Relaxed structures: GeSi3

A uniaxial stress strained GeSi3 along [100]. Positive strain is tensile. Indices refer to the conventional cell of the ordered crystal (C2/m). On the cubic axes of the simpler crystal in which Si and Ge aren't told apart, [100] is of the type <332>. The atoms and the rest of the lattice relaxed, so that the only stress is the imposed one.

GeSi3 (C2/m), relaxed in PBE (GPAW):
{"group": "C2/m", "cell": {"a": 12.997, "b": 3.921, "c": 6.784, "beta": 100.07}, "sites": [["Ge", "4i", 0.2168, 0, 0.9005], ["Si", "4i", 0.0273, 0, 0.8411], ["Si", "4i", 0.0326, 0.5, 0.3456], ["Si", "4i", 0.2182, 0.5, 0.4113]]}

GeSi3 (C2/m), -1.5% uniaxial strain along [100], relaxed in PBE (GPAW):
{"group": "C2/m", "cell": {"a": 12.802, "b": 3.928, "c": 6.803, "beta": 99.81}, "sites": [["Ge", "4i", 0.2174, 0, 0.9009], ["Si", "4i", 0.0267, 0, 0.8409], ["Si", "4i", 0.0321, 0.5, 0.3451], ["Si", "4i", 0.2186, 0.5, 0.4116]]}

GeSi3 (C2/m), -0.75% uniaxial strain along [100], relaxed in PBE (GPAW):
{"group": "C2/m", "cell": {"a": 12.9, "b": 3.924, "c": 6.793, "beta": 99.94}, "sites": [["Ge", "4i", 0.2171, 0, 0.9007], ["Si", "4i", 0.027, 0, 0.841], ["Si", "4i", 0.0324, 0.5, 0.3453], ["Si", "4i", 0.2184, 0.5, 0.4114]]}

GeSi3 (C2/m), +0.75% uniaxial strain along [100], relaxed in PBE (GPAW):
{"group": "C2/m", "cell": {"a": 13.095, "b": 3.918, "c": 6.775, "beta": 100.21}, "sites": [["Ge", "4i", 0.2165, 0, 0.9003], ["Si", "4i", 0.0275, 0, 0.8413], ["Si", "4i", 0.0329, 0.5, 0.3458], ["Si", "4i", 0.218, 0.5, 0.4111]]}

GeSi3 (C2/m), +1.5% uniaxial strain along [100], relaxed in PBE (GPAW):
{"group": "C2/m", "cell": {"a": 13.192, "b": 3.914, "c": 6.767, "beta": 100.36}, "sites": [["Ge", "4i", 0.2163, 0, 0.9001], ["Si", "4i", 0.0278, 0, 0.8414], ["Si", "4i", 0.0331, 0.5, 0.346], ["Si", "4i", 0.2178, 0.5, 0.4109]]}

GeSi3 (C2/m), +1.5% uniaxial strain along [100], other dimensions held, relaxed in PBE (GPAW):
{"group": "C2/m", "cell": {"a": 13.192, "b": 3.921, "c": 6.787, "beta": 100.22}, "sites": [["Ge", "4i", 0.2163, 0, 0.9002], ["Si", "4i", 0.0277, 0, 0.8414], ["Si", "4i", 0.0331, 0.5, 0.3459], ["Si", "4i", 0.2178, 0.5, 0.4109]]}
